Relaxed structures: AuSn4InSb4

Hydrostatic pressure was applied to AuSn4InSb4. The atoms and the lattice relaxed at each pressure.

AuSn4InSb4 (P2), unstable to distortion according to a learned potential, relaxed in r2SCAN (our DFT code) (doubtful: this method may have relaxed the cell to another structure than the given one):
{"group": "P2", "cell": {"a": 6.661, "b": 6.465, "c": 6.838, "beta": 108.12}, "sites": [["Au", "1a", 0, 0.0042, 0], ["In", "1c", 0.5, 0.5027, 0], ["Sb", "2e", 0.0586, 0.6906, 0.723], ["Sb", "2e", 0.2865, 0.1717, 0.7069], ["Sn", "2e", 0.207, 0.3086, 0.2768], ["Sn", "2e", 0.4029, 0.8255, 0.2715]]}

AuSn4InSb4 (P2), unstable to distortion according to a learned potential, relaxed in WC (SIESTA):
{"group": "P2", "cell": {"a": 6.663, "b": 6.592, "c": 6.672, "beta": 112.83}, "sites": [["Au", "1a", 0, 0.9841, 0], ["In", "1b", 0, 0.5045, 0.5], ["Sb", "2e", 0.2672, 0.328, 0.9648], ["Sb", "2e", 0.2903, 0.8449, 0.7832], ["Sn", "2e", 0.2596, 0.1536, 0.4279], ["Sn", "2e", 0.2914, 0.6792, 0.2641]]}

AuSn4InSb4 (P2), at 1.5 GPa, relaxed in PBEsol (our DFT code):
{"group": "P2", "cell": {"a": 6.547, "b": 6.472, "c": 6.58, "beta": 112.2}, "sites": [["Au", "1a", 0, 0.016, 0], ["In", "1c", 0.5, 0.4948, 0], ["Sb", "2e", 0.0377, 0.6696, 0.7332], ["Sb", "2e", 0.2119, 0.1551, 0.7072], ["Sn", "2e", 0.2697, 0.3221, 0.294], ["Sn", "2e", 0.4303, 0.8479, 0.261]]}

AuSn4InSb4 (P2), at 1.5 GPa, relaxed in r2SCAN (our DFT code) (doubtful: this method may have relaxed the cell to another structure than the given one):
{"group": "P2", "cell": {"a": 6.599, "b": 6.386, "c": 6.734, "beta": 107.29}, "sites": [["Au", "1a", 0, 0.0065, 0], ["In", "1c", 0.5, 0.4982, 0], ["Sb", "2e", 0.0639, 0.6875, 0.7242], ["Sb", "2e", 0.2755, 0.1685, 0.707], ["Sn", "2e", 0.2134, 0.3128, 0.2766], ["Sn", "2e", 0.4033, 0.8289, 0.2709]]}

AuSn4InSb4 (P2), at 1.5 GPa, relaxed in WC (SIESTA):
{"group": "P2", "cell": {"a": 6.611, "b": 6.535, "c": 6.622, "beta": 112.79}, "sites": [["Au", "1a", 0, 0.9835, 0], ["In", "1b", 0, 0.5049, 0.5], ["Sb", "2e", 0.2669, 0.3294, 0.9646], ["Sb", "2e", 0.2905, 0.8451, 0.7843], ["Sn", "2e", 0.2599, 0.1534, 0.4295], ["Sn", "2e", 0.2922, 0.6778, 0.2675]]}

AuSn4InSb4 (P2), at 3 GPa, relaxed in PBEsol (our DFT code):
{"group": "P2", "cell": {"a": 6.511, "b": 6.42, "c": 6.53, "beta": 112.23}, "sites": [["Au", "1a", 0, 0.0168, 0], ["In", "1c", 0.5, 0.4939, 0], ["Sb", "2e", 0.0386, 0.6687, 0.7338], ["Sb", "2e", 0.212, 0.1547, 0.7068], ["Sn", "2e", 0.2715, 0.3236, 0.2946], ["Sn", "2e", 0.431, 0.8478, 0.2609]]}

AuSn4InSb4 (P2), at 3 GPa, relaxed in r2SCAN (our DFT code) (doubtful: this method may have relaxed the cell to another structure than the given one):
{"group": "P2", "cell": {"a": 6.544, "b": 6.331, "c": 6.665, "beta": 107.06}, "sites": [["Au", "1a", 0, 0.008, 0], ["In", "1c", 0.5, 0.4966, 0], ["Sb", "2e", 0.066, 0.6848, 0.7252], ["Sb", "2e", 0.2691, 0.1667, 0.7072], ["Sn", "2e", 0.2193, 0.3154, 0.2771], ["Sn", "2e", 0.4043, 0.8309, 0.2704]]}

AuSn4InSb4 (P2), at 3 GPa, relaxed in WC (SIESTA):
{"group": "P2", "cell": {"a": 6.565, "b": 6.483, "c": 6.58, "beta": 112.78}, "sites": [["Au", "1a", 0, 0.9825, 0], ["In", "1b", 0, 0.5054, 0.5], ["Sb", "2e", 0.2664, 0.3306, 0.9641], ["Sb", "2e", 0.2911, 0.8455, 0.7851], ["Sn", "2e", 0.2601, 0.1536, 0.4304], ["Sn", "2e", 0.293, 0.6765, 0.2703]]}

AuSn4InSb4 (P2), at 4.5 GPa, relaxed in PBEsol (our DFT code):
{"group": "P2", "cell": {"a": 6.477, "b": 6.373, "c": 6.486, "beta": 112.24}, "sites": [["Au", "1a", 0, 0.0175, 0], ["In", "1c", 0.5, 0.4932, 0], ["Sb", "2e", 0.0394, 0.668, 0.7342], ["Sb", "2e", 0.2122, 0.1543, 0.7065], ["Sn", "2e", 0.2728, 0.3248, 0.2953], ["Sn", "2e", 0.4313, 0.8476, 0.2608]]}

AuSn4InSb4 (P2), at 4.5 GPa, relaxed in r2SCAN (our DFT code) (doubtful: the cell's symmetry or starting geometry may have kept it from a lower structure):
{"group": "P2", "cell": {"a": 6.514, "b": 6.427, "c": 6.569, "beta": 112.0}, "sites": [["Au", "1a", 0, 0.0194, 0], ["In", "1c", 0.5, 0.4975, 0], ["Sb", "2e", 0.036, 0.669, 0.7288], ["Sb", "2e", 0.2219, 0.1555, 0.7043], ["Sn", "2e", 0.2659, 0.3213, 0.2952], ["Sn", "2e", 0.4263, 0.8458, 0.2636]]}

AuSn4InSb4 (P2), at 4.5 GPa, relaxed in WC (SIESTA):
{"group": "P2", "cell": {"a": 6.524, "b": 6.435, "c": 6.538, "beta": 112.68}, "sites": [["Au", "1a", 0, 0.9817, 0], ["In", "1b", 0, 0.5063, 0.5], ["Sb", "2e", 0.2661, 0.3311, 0.9627], ["Sb", "2e", 0.2918, 0.8458, 0.785], ["Sn", "2e", 0.2602, 0.1538, 0.4306], ["Sn", "2e", 0.2934, 0.6752, 0.2715]]}

AuSn4InSb4 (P2), at 6 GPa, relaxed in PBEsol (our DFT code):
{"group": "P2", "cell": {"a": 6.446, "b": 6.329, "c": 6.448, "beta": 112.25}, "sites": [["Au", "1a", 0, 0.9819, 0], ["In", "1b", 0, 0.5075, 0.5], ["Sb", "2e", 0.2653, 0.3326, 0.9598], ["Sb", "2e", 0.2939, 0.8461, 0.7875], ["Sn", "2e", 0.2607, 0.1526, 0.4315], ["Sn", "2e", 0.2956, 0.6741, 0.2739]]}

AuSn4InSb4 (P2), at 6 GPa, relaxed in r2SCAN (our DFT code) (doubtful: the cells may differ in a second way, such as a distortion that only some of them made, so their differences needn't come from the stated change):
{"group": "P2", "cell": {"a": 6.476, "b": 6.384, "c": 6.527, "beta": 112.02}, "sites": [["Au", "1a", 0, 0.0199, 0], ["In", "1c", 0.5, 0.4969, 0], ["Sb", "2e", 0.0363, 0.6678, 0.7294], ["Sb", "2e", 0.2192, 0.1546, 0.7043], ["Sn", "2e", 0.2695, 0.3227, 0.2961], ["Sn", "2e", 0.4277, 0.8465, 0.2635]]}

AuSn4InSb4 (P2), at 6 GPa, relaxed in WC (SIESTA):
{"group": "P2", "cell": {"a": 6.486, "b": 6.39, "c": 6.504, "beta": 112.65}, "sites": [["Au", "1a", 0, 0.9809, 0], ["In", "1b", 0, 0.5067, 0.5], ["Sb", "2e", 0.2657, 0.3319, 0.9622], ["Sb", "2e", 0.2922, 0.8462, 0.7851], ["Sn", "2e", 0.2603, 0.1539, 0.4308], ["Sn", "2e", 0.2941, 0.6742, 0.2731]]}
